Tetragonal Ta2Ru5Co from first principles

The starting structure is that of TaRu3 (Pm-3m), with 1/6 of the Ru replaced by Co in one ordered arrangement.

How was it computed?
r2SCAN: meta-GGA DFT (VASP), gave the structure
PET-OMat-S: machine-learned potential, relaxed for itself
BEEF-vdW: plane-wave DFT (VASP), at the r2SCAN geometry

Computing times, on virtual CPUs of a shared Intel Xeon server
Method | k-points | One run
r2SCAN (VASP) | 10×10×5 | not given
r2SCAN (GPAW) | 10×10×5 | 5.5 min on 8 CPUs
BEEF-vdW (VASP) | 10×10×5 | not given
PET-OMat-S | n/a | under 1 s on 1 CPU
One run is the wall time to compute the 8-atom cell from scratch, at fixed geometry with those k-points, plus any analysis of its bands, orbitals and charges, which differs between methods.

The properties listed below are for a state with no moment on Co. BEEF-vdW is a GGA with nonlocal correlation for dispersion forces, fitted with surface chemistry in mind. The density of states is a broadened average over interpolated bands, and can be 20% or more from the value at the Fermi level itself.

What does the calculation predict?
Property | Method and value
Formation energy (eV/atom) | r2SCAN gives −0.170, PET-OMat-S gives −0.178
Volume per atom (Å³) | r2SCAN gives 14.13, PET-OMat-S gives 14.37
Bulk modulus (GPa) | PET-OMat-S gives 262
Density of states at E_F (states/eV per atom) | r2SCAN gives 1.08, BEEF-vdW gives 1.17

It has no band gap in r2SCAN, and the states at the Fermi level are mainly Ru d.

What is known of its stability?
At 0 K, PET-OMat-S finds no imaginary vibration in a supercell of 32 atoms.

Where are the atoms?
The crystal is tetragonal (P4/mmm). Its primitive cell in POSCAR format:
Ta2Ru5Co
1.0
0 0 3.8469
-3.8469 0 0
0 -7.6406 0
Co Ru Ta
1 5 2
Direct
0 0 0
0.5 0 0.7565
0 0 0.5
0 0.5 0.7565
0.5 0 0.2435
0 0.5 0.2435
0.5 0.5 0.5
0.5 0.5 0